Relaxed structures: In2PAs

In In2PAs, every P atom was replaced by N or Sb. Each began in the structure of In2PAs, and the atoms and the lattice relaxed within its symmetry.

In2NAs (P-4m2), relaxed in r2SCAN:
{"group": "P-4m2", "cell": {"a": 3.977, "c": 10.697}, "sites": [["As", "2g", 0, 0.5, 0.1536], ["In", "1b", 0.5, 0.5, 0], ["In", "1c", 0.5, 0.5, 0.5], ["In", "2e", 0, 0, 0.3082], ["N", "2g", 0, 0.5, 0.5916]]}
